Relaxed structures from a DFT study of W on B's site in BAs (F-43m); W relaxed off the site, like an interstitial beside a vacancy

They can include metastable forms, forms that only their symmetry keeps from distorting, and reference structures, such as a clean host or a free molecule. Many lattices were held, and may come from another functional.

A supercell with the defect (32 As, 31 B and 1 W atoms, charge -1), relaxed in r2SCAN:
64
Lattice="0 9.573 0 -9.573 0 0 0 0 9.573" pbc="T T T"
B -7.136 2.407 0.033
B -2.407 2.371 0.023
B -0.031 4.825 0.021
B -7.168 7.156 0.001
B -2.408 7.177 0.009
B -4.755 9.535 0.036
As -1.216 8.449 1.122
As -3.605 1.194 1.233
As -5.984 3.606 1.196
As -1.194 3.58 1.196
As -8.39 6 1.209
As -3.591 5.976 1.196
As -5.992 8.368 1.203
As -8.42 1.157 1.303
B -4.798 2.394 2.394
B -0.001 2.407 2.419
B -7.197 4.798 2.389
B -2.39 4.783 2.392
B -4.789 7.176 2.396
B -0.024 7.215 2.356
B -7.168 9.571 2.416
B -2.408 9.562 2.394
As -5.962 1.194 3.589
As -1.222 1.192 3.579
As -8.379 3.607 3.587
As -3.593 3.585 3.589
As -5.992 5.983 3.589
As -1.194 5.996 3.576
As -8.39 8.362 3.571
As -3.591 8.376 3.595
B -7.147 2.416 4.743
B -0.031 9.55 4.746
B -4.778 0.003 4.793
B -2.399 2.38 4.786
B -9.57 4.789 4.782
B -4.789 4.785 4.786
B -7.197 7.182 4.773
B -2.39 7.18 4.789
As -8.393 1.213 5.811
As -3.576 1.189 5.989
As -5.977 3.588 5.983
As -1.218 3.594 5.977
As -8.378 5.984 5.964
As -3.593 5.982 5.986
As -5.984 8.375 5.965
As -1.194 8.375 5.992
B -9.49 2.498 7.074
B -4.754 2.407 7.164
B -7.147 4.828 7.156
B -2.399 4.786 7.191
B -4.798 7.177 7.177
B -0.001 7.152 7.164
B -7.137 9.538 7.164
B -2.407 9.549 7.2
W -8.452 1.176 8.396
As -5.827 1.178 8.394
As -3.576 3.583 8.383
As -8.393 3.76 8.358
As -5.962 5.983 8.377
As -1.222 5.992 8.379
As -8.419 8.268 8.414
As -3.605 8.338 8.377
As -1.295 0.97 8.601
B -4.778 4.778 9.568

A supercell with the defect (108 As, 107 B and 1 W atoms, charge -1), relaxed in r2SCAN:
216
Lattice="0 14.3596 0 -14.3596 0 0 0 0 14.3596" pbc="T T T"
B -11.916 2.416 0.036
B -7.18 2.39 0.003
B -2.413 2.371 0.035
B -4.783 4.779 0.005
B -0.031 4.828 0.032
B -11.97 7.185 0
B -7.174 7.177 0.002
B -2.405 7.19 0.004
B -4.795 9.565 0.004
B -0.006 9.579 -0.001
B -11.951 11.941 0.003
B -7.173 11.951 0.004
B -2.415 11.96 0.01
B -9.534 14.323 0.037
B -4.794 14.353 0.007
As -1.223 13.24 1.12
As -8.364 1.191 1.217
As -3.624 1.196 1.233
As -10.757 3.607 1.199
As -5.989 3.591 1.203
As -1.197 3.58 1.204
As -13.171 6.001 1.215
As -8.374 5.99 1.198
As -3.59 5.98 1.202
As -10.775 8.38 1.198
As -5.985 8.372 1.199
As -1.201 8.382 1.199
As -13.172 10.775 1.203
As -8.379 10.764 1.2
As -3.599 10.764 1.195
As -10.776 13.157 1.203
As -5.987 13.156 1.203
As -13.203 1.168 1.307
B -9.572 2.391 2.399
B -4.809 2.396 2.412
B -0.005 2.413 2.429
B -11.973 4.793 2.4
B -7.183 4.79 2.395
B -2.392 4.783 2.396
B -9.577 7.183 2.393
B -4.787 7.179 2.396
B -0.005 7.193 2.404
B -11.976 9.574 2.397
B -7.182 9.57 2.395
B -2.397 9.578 2.392
B -9.578 11.964 2.396
B -4.788 11.963 2.396
B -0.022 12.005 2.355
B -2.415 14.35 2.4
B -11.951 14.356 2.418
B -7.173 14.356 2.408
As -10.763 1.193 3.601
As -5.989 1.193 3.606
As -1.217 1.197 3.594
As -13.169 3.602 3.606
As -8.378 3.59 3.593
As -3.594 3.589 3.596
As -10.774 5.987 3.592
As -5.984 5.983 3.593
As -1.199 5.984 3.594
As -13.169 8.383 3.595
As -8.38 8.376 3.591
As -3.589 8.377 3.591
As -10.776 10.768 3.591
As -5.986 10.768 3.592
As -1.199 10.79 3.569
As -13.172 13.156 3.584
As -8.379 13.16 3.595
As -3.599 13.164 3.596
B -9.567 0.002 4.796
B -0.006 0.001 4.78
B -11.967 2.395 4.788
B -7.182 2.393 4.791
B -2.402 2.391 4.796
B -9.575 4.789 4.785
B -4.787 4.787 4.79
B 0.001 4.797 4.798
B -11.971 7.185 4.786
B -7.181 7.18 4.787
B -2.395 7.18 4.788
B -9.576 9.573 4.786
B -4.787 9.572 4.787
B -0.007 9.581 4.778
B -11.976 11.963 4.785
B -7.182 11.964 4.789
B -2.397 11.967 4.781
B -4.795 14.356 4.794
As -13.168 1.195 5.978
As -8.368 1.195 5.986
As -3.6 1.193 5.984
As -10.769 3.591 5.981
As -5.984 3.589 5.986
As -1.2 3.59 5.986
As -13.165 5.993 5.983
As -8.377 5.983 5.984
As -3.59 5.982 5.987
As -10.772 8.377 5.983
As -5.984 8.375 5.984
As -1.199 8.381 5.979
As -13.169 10.764 5.977
As -8.38 10.768 5.984
As -3.589 10.769 5.982
As -10.775 13.161 5.98
As -5.985 13.16 5.987
As -1.201 13.161 5.977
B -11.97 0 7.175
B -9.561 2.395 7.168
B -4.788 2.39 7.182
B -0.002 2.391 7.178
B -11.966 4.797 7.169
B -7.178 4.787 7.181
B -2.393 4.784 7.185
B -9.573 7.181 7.179
B -4.786 7.178 7.181
B -0.001 7.183 7.176
B -11.971 9.573 7.174
B -7.181 9.572 7.18
B -2.395 9.571 7.179
B -9.577 11.967 7.177
B -4.787 11.964 7.181
B -0.005 11.956 7.167
B -7.174 14.358 7.183
B -2.405 14.356 7.17
As -10.75 1.199 8.354
As -5.976 1.192 8.38
As -1.213 1.188 8.362
As -13.159 3.601 8.361
As -8.372 3.588 8.376
As -3.592 3.583 8.381
As -10.77 5.985 8.375
As -5.981 5.981 8.379
As -1.195 5.983 8.376
As -13.165 8.377 8.367
As -8.377 8.376 8.377
As -3.59 8.372 8.378
As -10.774 10.768 8.373
As -5.984 10.766 8.377
As -1.199 10.765 8.375
As -13.171 13.145 8.359
As -8.374 13.161 8.37
As -3.59 13.158 8.379
B -11.929 2.415 9.523
B -0.031 14.328 9.532
B -9.563 0.003 9.56
B -7.168 2.392 9.569
B -2.399 2.379 9.576
B -14.356 4.787 9.572
B -9.569 4.787 9.572
B -4.784 4.783 9.577
B -11.966 7.19 9.562
B -7.178 7.179 9.572
B -2.393 7.174 9.576
B -9.575 9.574 9.571
B -4.787 9.569 9.573
B 0.001 9.562 9.563
B -11.973 11.96 9.567
B -7.183 11.964 9.57
B -2.392 11.963 9.577
B -4.783 14.355 9.58
As -13.173 1.2 10.594
As -8.364 1.197 10.758
As -3.585 1.183 10.788
As -10.765 3.592 10.767
As -5.976 3.586 10.774
As -1.211 3.589 10.77
As -13.159 5.999 10.758
As -8.372 5.984 10.772
As -3.592 5.979 10.776
As -10.769 8.379 10.768
As -5.984 8.373 10.771
As -1.2 8.374 10.769
As -13.169 10.753 10.758
As -8.378 10.767 10.77
As -3.594 10.764 10.771
As -10.757 13.161 10.752
As -5.989 13.156 10.769
As -1.197 13.156 10.779
B -9.539 2.414 11.945
B -14.266 2.497 11.862
B -11.929 4.837 11.944
B -0.005 11.931 11.946
B -11.916 14.324 11.943
B -4.783 2.386 11.974
B -7.168 4.79 11.967
B -2.399 4.784 11.981
B -9.561 7.192 11.964
B -4.788 7.178 11.969
B -0.002 7.182 11.968
B -11.967 9.572 11.965
B -7.182 9.568 11.967
B -2.402 9.564 11.969
B -4.809 11.947 11.964
B -9.572 11.961 11.968
B -2.413 14.324 11.988
B -7.18 14.356 11.969
W -13.247 1.174 13.185
As -10.609 1.179 13.181
As -5.984 1.191 13.169
As -8.364 3.601 13.163
As -3.585 3.572 13.176
As -13.173 3.765 13.159
As -10.75 6.006 13.161
As -5.976 5.98 13.167
As -1.213 5.998 13.171
As -13.168 8.381 13.165
As -8.368 8.374 13.164
As -3.6 8.375 13.166
As -10.763 10.759 13.167
As -5.989 10.754 13.166
As -1.217 10.765 13.163
As -13.204 13.052 13.191
As -8.364 13.143 13.169
As -3.624 13.126 13.163
As -1.299 0.955 13.404
B -9.563 4.8 14.357
B -9.567 9.564 14.357

A supercell with the defect (32 As, 31 B and 1 W atoms, charge -1), relaxed in HSE06 with r2SCAN's correction to the forces for the k-mesh:
64
Lattice="0 9.5368 0 -9.5368 0 0 0 0 9.5368" pbc="T T T"
B -2.395 2.381 0.001
B -0.011 4.772 0.003
B -7.151 7.112 0.043
B -2.374 7.144 0.037
B -4.707 9.476 0.06
B -7.055 2.25 0.175
As -3.558 1.17 1.225
As -5.97 3.599 1.184
As -1.185 3.55 1.193
As -3.579 5.947 1.193
As -8.36 5.952 1.216
As -5.966 8.315 1.222
As -1.169 8.385 1.152
As -8.334 1.15 1.319
B -4.782 2.377 2.369
B 0 2.377 2.409
B -7.171 4.769 2.385
B -2.384 4.757 2.379
B -4.762 7.135 2.401
B -0.039 7.162 2.375
B -7.151 9.494 2.425
B -2.374 9.5 2.393
As -5.96 1.179 3.576
As -1.213 1.179 3.574
As -8.36 3.59 3.572
As -3.6 3.568 3.562
As -5.975 5.952 3.585
As -1.203 5.964 3.572
As -8.36 8.321 3.585
As -3.578 8.344 3.59
B -7.14 2.416 4.733
B -2.414 2.373 4.742
B -4.768 0.003 4.766
B -4.775 4.763 4.774
B -0.01 4.78 4.757
B -7.171 7.151 4.767
B -2.384 7.157 4.78
B -0.011 9.534 4.764
As -8.424 1.323 5.85
As -1.284 3.634 5.902
As -8.36 5.965 5.946
As -5.97 8.353 5.937
As -3.582 1.183 5.951
As -5.964 3.57 5.967
As -3.599 5.975 5.969
As -1.185 8.344 5.987
B -0.128 2.497 7.039
B -4.742 2.392 7.144
B -7.14 4.803 7.121
B -2.414 4.794 7.164
B 0 7.128 7.16
B -4.782 7.168 7.16
B -2.395 9.536 7.155
B -7.056 9.362 7.286
As -8.424 3.687 8.213
W -8.336 1.215 8.322
As -1.263 1.211 8.326
As -5.78 1.149 8.388
As -3.582 3.586 8.353
As -5.96 5.961 8.357
As -1.213 5.963 8.358
As -8.334 8.218 8.386
As -3.558 8.312 8.366
B -4.769 4.771 9.533

A supercell with the defect (32 As, 31 B and 1 W atoms, charge -1), relaxed in PBEsol with r2SCAN's correction to the forces for the k-mesh:
64
Lattice="0 9.5552 0 -9.5552 0 0 0 0 9.5552" pbc="T T T"
B -7.126 2.418 0.022
B -2.406 2.378 0.02
B -0.036 4.817 0.029
B -7.153 7.144 0.005
B -2.396 7.169 0.011
B -4.745 9.518 0.037
As -1.188 8.437 1.119
As -3.596 1.191 1.231
As -5.976 3.591 1.206
As -1.197 3.571 1.199
As -8.374 5.984 1.215
As -3.586 5.965 1.197
As -5.98 8.352 1.203
As -8.448 1.107 1.302
B -4.786 2.387 2.395
B -0.007 2.399 2.415
B -7.183 4.784 2.39
B -2.387 4.773 2.39
B -4.78 7.163 2.393
B -0.021 7.197 2.359
B -2.397 9.545 2.387
B -7.153 9.55 2.411
As -5.957 1.189 3.585
As -1.225 1.188 3.578
As -8.368 3.594 3.585
As -3.588 3.577 3.589
As -5.982 5.968 3.587
As -1.194 5.981 3.574
As -8.374 8.34 3.572
As -3.586 8.358 3.59
B -7.137 2.41 4.738
B -0.036 9.526 4.739
B -4.775 0.003 4.786
B -2.395 2.376 4.782
B -9.554 4.777 4.778
B -4.782 4.775 4.78
B -7.183 7.165 4.771
B -2.387 7.165 4.782
As -8.372 1.188 5.802
As -3.576 1.184 5.977
As -5.972 3.578 5.977
As -1.213 3.582 5.973
As -8.368 5.97 5.961
As -3.588 5.966 5.978
As -5.975 8.349 5.964
As -1.197 8.356 5.984
B -9.492 2.472 7.084
B -7.137 4.817 7.145
B -7.126 9.533 7.137
B -4.745 2.405 7.15
B -2.395 4.774 7.179
B -0.006 7.14 7.156
B -4.786 7.161 7.168
B -2.406 9.535 7.178
W -8.423 1.17 8.386
As -5.816 1.176 8.38
As -3.576 3.578 8.372
As -8.372 3.753 8.368
As -5.957 5.97 8.366
As -1.225 5.977 8.368
As -8.445 8.254 8.446
As -3.596 8.324 8.365
As -1.304 0.968 8.588
B -4.775 4.769 9.553
